Relaxed structures: TaWSe4

In a sheet of TaWSe4, every Se atom was replaced by S or Te. Each began in the structure of TaWSe4, and the atoms and the in-plane lattice relaxed within its symmetry.

A sheet of TaWSe4, relaxed in PBEsol (SIESTA):
6
Lattice="5.852 0 0 0 3.376 0 0 0 16.4137" pbc="T T F"
Se 1.924 0 6.542
Se 4.877 1.688 6.501
Ta 3.927 0 8.208
W 0.934 1.688 8.208
Se 1.924 0 9.873
Se 4.877 1.688 9.914

A sheet of TaWTe4, relaxed in PBEsol (SIESTA):
6
Lattice="6.1923 0 0 0 3.5738 0 0 0 16.7119" pbc="T T F"
Te 5.16 1.787 6.433
Te 2.039 0 6.572
Ta 4.219 0 8.356
W 0.922 1.787 8.356
Te 2.039 0 10.14
Te 5.16 1.787 10.279

A sheet of TaWS4, held on the lattice of TaWSe4, relaxed in PBE (VASP):
6
Lattice="5.9031 0 0 0 3.4053 0 0 0 16.4137" pbc="T T F"
S 1.924 0 6.709
S 4.936 1.703 6.682
Ta 3.948 0 8.208
W 0.957 1.703 8.208
S 1.924 0 9.706
S 4.936 1.703 9.733

A sheet of TaWS4, held on the lattice of TaWSe4, relaxed in PBEsol (SIESTA):
6
Lattice="5.8512 0 0 0 3.3766 0 0 0 16.4137" pbc="T T F"
S 1.911 0 6.708
S 4.89 1.688 6.685
Ta 3.912 0 8.208
W 0.949 1.688 8.208
S 1.911 0 9.707
S 4.89 1.688 9.73
